Relaxed structures: LaMo23Ir8

A second La atom was put on Mo sites at different distances from the first, in La-doped Mo3Ir. All runs used one cell of 32 atoms, in which the atoms and the lattice relaxed.

LaMo23Ir8 (I-4m2), relaxed in r2SCAN:
{"group": "I-4m2", "cell": {"a": 10.025, "c": 10.009}, "sites": [["Ir", "8i", 0, 0.2419, 0.881], ["Ir", "8i", 0, 0.2552, 0.3735], ["La", "2d", 0, 0.5, 0.75], ["Mo", "2a", 0, 0, 0], ["Mo", "2b", 0, 0, 0.5], ["Mo", "2c", 0, 0.5, 0.25], ["Mo", "4e", 0, 0, 0.2496], ["Mo", "4f", 0, 0.5, 0.0066], ["Mo", "16j", 0.1251, 0.2489, 0.1265], ["Mo", "16j", 0.1269, 0.2403, 0.6207]]}

LaMo23Ir8 (I-4m2), relaxed in PBEsol:
{"group": "I-4m2", "cell": {"a": 9.962, "c": 9.947}, "sites": [["Ir", "8i", 0, 0.2416, 0.8802], ["Ir", "8i", 0, 0.2532, 0.3737], ["La", "2d", 0, 0.5, 0.75], ["Mo", "2a", 0, 0, 0], ["Mo", "2b", 0, 0, 0.5], ["Mo", "2c", 0, 0.5, 0.25], ["Mo", "4e", 0, 0, 0.2497], ["Mo", "4f", 0, 0.5, 0.0061], ["Mo", "16j", 0.125, 0.2503, 0.1258], ["Mo", "16j", 0.1264, 0.2415, 0.6214]]}

LaMo11Ir4 (Immm), close pair, relaxed in r2SCAN:
{"group": "Immm", "cell": {"a": 10.079, "b": 10.111, "c": 10.123}, "sites": [["Ir", "4i", 0, 0, 0.2668], ["Ir", "4j", 0, 0.5, 0.255], ["Ir", "8n", 0.2425, 0.2418, 0.5], ["La", "4e", 0.1335, 0, 0], ["Mo", "4e", 0.1136, 0.5, 0.5], ["Mo", "4f", 0.1256, 0.5, 0], ["Mo", "4f", 0.1259, 0, 0.5], ["Mo", "8l", 0, 0.2504, 0.3738], ["Mo", "8l", 0, 0.2669, 0.1276], ["Mo", "16o", 0.2475, 0.3723, 0.243]]}

LaMo11Ir4 (Immm), close pair, relaxed in PBEsol:
{"group": "Immm", "cell": {"a": 10.006, "b": 10.045, "c": 10.055}, "sites": [["Ir", "4i", 0, 0, 0.2661], ["Ir", "4j", 0, 0.5, 0.2529], ["Ir", "8n", 0.2436, 0.2417, 0.5], ["La", "4e", 0.1331, 0, 0], ["Mo", "4e", 0.1147, 0.5, 0.5], ["Mo", "4f", 0.1254, 0.5, 0], ["Mo", "4f", 0.1257, 0, 0.5], ["Mo", "8l", 0, 0.252, 0.3741], ["Mo", "8l", 0, 0.2652, 0.1269], ["Mo", "16o", 0.2482, 0.3727, 0.2439]]}

LaMo11Ir4 (P1), middle pair, relaxed in r2SCAN:
32
Lattice="5.0787 5.0502 5.0402 -5.0404 5.051 -5.0793 -5.0725 -5.0894 5.0731" pbc="T T T"
Ir -2.502 2.489 -2.441
La -3.804 5.095 -2.437
Mo -5.199 2.453 -1.267
Mo -2.571 1.253 -0.054
Ir -4.957 0.019 0.015
Mo -7.503 1.248 -0.049
Mo -2.411 3.757 0.068
Mo -2.372 6.303 0.109
Ir -5.163 4.894 0.217
Mo -0.226 2.675 1.145
Mo -4.947 2.427 1.238
Mo 0.091 7.485 1.223
Mo -1.372 -0.171 2.295
Mo -6.245 -0.124 2.413
Ir -7.334 2.626 2.388
Mo -3.773 4.976 2.438
Mo 1.295 5.104 2.354
Ir -2.59 2.46 2.55
Mo -1.255 5.123 2.57
Mo -3.802 0.045 2.651
Mo -4.94 -2.629 3.788
Mo -5.115 2.54 3.779
La 0.124 2.465 3.752
Ir -5.089 -0.02 4.94
Mo -2.557 -1.292 5.033
Mo -2.579 3.758 4.974
Mo -2.559 1.219 5.126
Mo 2.63 3.798 5.146
Mo -0.093 2.59 6.384
Ir 2.43 2.487 7.542
Mo -1.272 0.042 7.684
Ir 0.04 0.007 10.042

LaMo11Ir4 (P1), middle pair, relaxed in PBEsol:
32
Lattice="5.0422 5.0168 5.0029 -5.0031 5.0172 -5.0424 -5.0384 -5.0564 5.0386" pbc="T T T"
Ir -2.492 2.477 -2.437
La -3.776 5.065 -2.417
Mo -5.147 2.446 -1.258
Mo -7.458 1.237 -0.052
Ir -4.936 0.012 0.008
Mo -2.548 1.245 -0.049
Mo -2.405 3.737 0.075
Mo -2.375 6.262 0.084
Ir -5.129 4.862 0.203
Mo -0.188 2.649 1.145
Mo -4.907 2.404 1.237
Mo 0.084 7.437 1.219
Mo -1.354 -0.161 2.312
Mo -6.218 -0.108 2.405
Ir -7.296 2.604 2.37
Mo -3.745 4.942 2.425
Mo 1.285 5.06 2.356
Ir -2.555 2.441 2.536
Mo -1.242 5.085 2.544
Mo -3.778 0.033 2.616
La 0.126 2.44 3.727
Mo -4.921 -2.6 3.76
Mo -5.074 2.525 3.754
Ir -5.055 -0.019 4.919
Mo -2.556 3.733 4.942
Mo -2.549 -1.284 4.989
Mo -2.548 1.212 5.083
Mo 2.617 3.769 5.098
Mo -0.091 2.557 6.324
Ir 2.424 2.468 7.485
Mo -1.259 0.045 7.634
Ir 0.04 0.008 9.986

LaMo11Ir4 (P1), far pair, relaxed in r2SCAN:
32
Lattice="5.0505 5.0505 5.1074 -5.0779 5.0472 -5.0765 -5.0201 -5.0199 5.0459" pbc="T T T"
La -3.856 4.993 -2.539
Mo -5.021 2.32 -1.268
Mo -7.357 1.163 -0.219
Mo -2.615 1.28 0.024
Ir -0.136 5.208 0.026
Mo -2.411 3.778 0.072
Ir -5.024 5.004 0.096
Mo -2.631 6.338 0.117
Mo -4.936 2.523 1.283
Mo -0.219 2.567 1.286
Mo 0.028 7.496 1.265
Mo -1.374 0.228 2.335
Ir -2.47 7.596 2.411
Mo -3.819 -0.081 2.484
Mo -6.238 0.193 2.522
Mo -3.787 5.173 2.531
Ir -2.649 2.575 2.628
Mo -1.257 4.974 2.578
Mo 1.241 5.176 2.626
Ir 2.467 2.564 2.651
Mo -5.112 -2.456 3.756
Mo -5.07 2.522 3.8
Mo -0.015 2.652 3.836
Mo -2.618 3.768 5.038
La -2.565 -1.288 5.061
Mo -2.344 1.35 5.075
Mo 2.637 3.8 5.085
Ir 0.04 4.938 5.182
Mo -0.016 2.518 6.353
Ir -2.35 2.432 7.625
Mo -1.219 -0.062 7.716
Ir 0.038 0.1 10.01

LaMo11Ir4 (P1), far pair, relaxed in PBEsol:
32
Lattice="5.0119 5.0122 5.0599 -5.0388 5.0177 -5.0382 -4.9905 -4.9908 5.0166" pbc="T T T"
La -3.815 4.963 -2.535
Mo -4.985 2.32 -1.257
Mo -7.336 1.179 -0.173
Mo -2.591 1.268 0.02
Ir -0.128 5.162 0.031
Mo -2.413 3.754 0.071
Ir -4.987 4.981 0.076
Mo -2.609 6.294 0.097
Mo -4.909 2.51 1.268
Mo -0.201 2.549 1.273
Mo 0.033 7.461 1.255
Mo -1.344 0.199 2.355
Ir -2.459 7.526 2.394
Mo -3.788 -0.071 2.46
Mo -6.202 0.17 2.516
Mo -1.255 4.944 2.55
Mo -3.763 5.121 2.521
Ir -2.614 2.54 2.6
Ir 2.459 2.547 2.605
Mo 1.232 5.121 2.601
Mo -5.064 -2.436 3.742
Mo -5.039 2.494 3.774
Mo -0.012 2.626 3.798
La -2.549 -1.271 5.011
Mo -2.352 1.332 5.046
Mo -2.593 3.747 4.99
Mo 2.598 3.771 5.05
Ir 0.018 4.921 5.13
Mo -0.028 2.495 6.304
Mo -1.219 -0.065 7.644
Ir -2.351 2.415 7.577
Ir 0.013 0.084 9.94
